Relaxed structures: MgAl2

One point defect at a time was put into MgAl2: Mg vacancy; Al-on-Mg antisite; Al vacancy. The perfect cell has 27 atoms. Its lattice was held, and the atoms relaxed.

MgAl2 (P-3m1), relaxed in LDA (VASP):
{"group": "P-3m1", "cell": {"a": 2.941, "c": 7.091}, "sites": [["Al", "2d", "1/3", "2/3", 0.8421], ["Mg", "1b", 0, 0, 0.5]]}

A neutral Mg vacancy in MgAl2 (P-3m1), 27-atom cell, relaxed in LDA (VASP):
{"group": "R-3m", "cell": {"a": 8.823, "c": 21.273}, "sites": [["Al", "18h", 0.1092, 0.2183, 0.3859], ["Al", "18h", 0.1096, 0.5548, 0.3864], ["Al", "18h", 0.1106, 0.5553, 0.7196], ["Mg", "6c", 0, 0, 0.1667], ["Mg", "18g", 0, 0.3263, 0.5]]}

A neutral Al-on-Mg antisite in MgAl2 (P-3m1), 27-atom cell, relaxed in LDA (VASP):
{"group": "R-3m", "cell": {"a": 8.823, "c": 21.273}, "sites": [["Al", "3b", 0, 0, 0.5], ["Al", "18h", 0.1098, 0.2195, 0.3867], ["Al", "18h", 0.1098, 0.5549, 0.7191], ["Al", "18h", 0.1102, 0.2205, 0.7197], ["Mg", "6c", 0, 0, 0.166], ["Mg", "18g", 0, 0.3302, 0.5]]}

A neutral Al vacancy in MgAl2 (P-3m1), 27-atom cell, relaxed in LDA (VASP):
{"group": "R3m", "cell": {"a": 8.823, "c": 21.273}, "sites": [["Al", "3a", 0, 0, 0.1629], ["Al", "3a", 0, 0, 0.8302], ["Al", "9b", 0.109, 0.5545, 0.7256], ["Al", "9b", 0.1092, 0.2183, 0.394], ["Al", "9b", 0.1106, 0.2213, 0.7241], ["Al", "18c", 0.0004, 0.3313, 0.8302], ["Mg", "9b", 0.2218, 0.1109, 0.2781], ["Mg", "9b", 0.222, 0.444, 0.6111], ["Mg", "9b", 0.2222, 0.4444, 0.2766]]}
